ZnLaScCd (F-43m)

ZnLaScCd was modelled from MgLaScIn (F-43m) by replacing In by Cd, then replacing Mg by Zn.

Method
We optimised the atoms and lattice with plane-wave r2SCAN in our DFT code, keeping the symmetry. For comparison we relaxed it with the hybrid HSE06 (our DFT code), PBEsol (our DFT code) and the machine-learned potential PET-OMat-S.

Computing times, on virtual CPUs of a shared Intel Xeon server
Method | k-points | One run
r2SCAN (our DFT code) | 9×9×9 | 2.4 min on 1 CPU
PBEsol (our DFT code) | 9×9×9 | 74 s on 1 CPU
TASK (VASP) | 9×9×9 | not given
HSE06 (our DFT code) | 7×7×7 | 1.8 min on 4 CPUs
HSE03 (our DFT code) | 7×7×7 | 90 s on 4 CPUs
PET-OMat-S | n/a | under 1 s on 1 CPU
One run is the wall time to compute the 4-atom cell from scratch, at fixed geometry with those k-points, plus any analysis of its bands, orbitals and charges, which differs between methods.

The Fermi velocity is from interpolated bands, which at times puts it 10 to 20% too low. HSE06 tends to make a metal's bands too wide and its moments too large, so a GGA is often nearer to measurement. The density of states is a broadened average over interpolated bands, and can be 20% or more from the value at the Fermi level itself.

Structure
The crystal is cubic (F-43m). Its primitive cell in POSCAR format:
ZnLaScCd
1.0
2.5944 -2.5944 3.669
-2.5944 2.5944 3.669
-2.5944 -2.5944 -3.669
Zn Sc Cd La
1 1 1 1
Direct
0.25 0.75 0.5
0.5 0.5 0
0.75 0.25 0.5
0 0 0

Properties
Property | r2SCAN | HSE06 | PBEsol | PET-OMat-S
Formation energy (eV/atom) | −0.283 | −0.300 | −0.240 | −0.253
Volume per atom (Å³) | 24.70 | 25.01 | 23.70 | 25.07
Bulk modulus (GPa) | n/a | 58 | 62 | 52
Density of states at E_F (states/eV per atom) | 1.13 | 0.84 | 1.29 | n/a
Shear modulus (GPa) | n/a | n/a | 22 | 15
Debye temperature from elasticity (K) | n/a | n/a | 215 | 184
Highest phonon at Γ (cm⁻¹) | 153 | 153 | 157 | 137
Mean Fermi velocity (10⁵ m/s) | 2.8 | 3.8 | 2.4 | n/a

It has no band gap in r2SCAN, and the states at the Fermi level are mainly Sc d and La d. It has none in HSE06 or HSE03 either.

Stability
At 0 K, r2SCAN finds no imaginary vibration at the zone centre.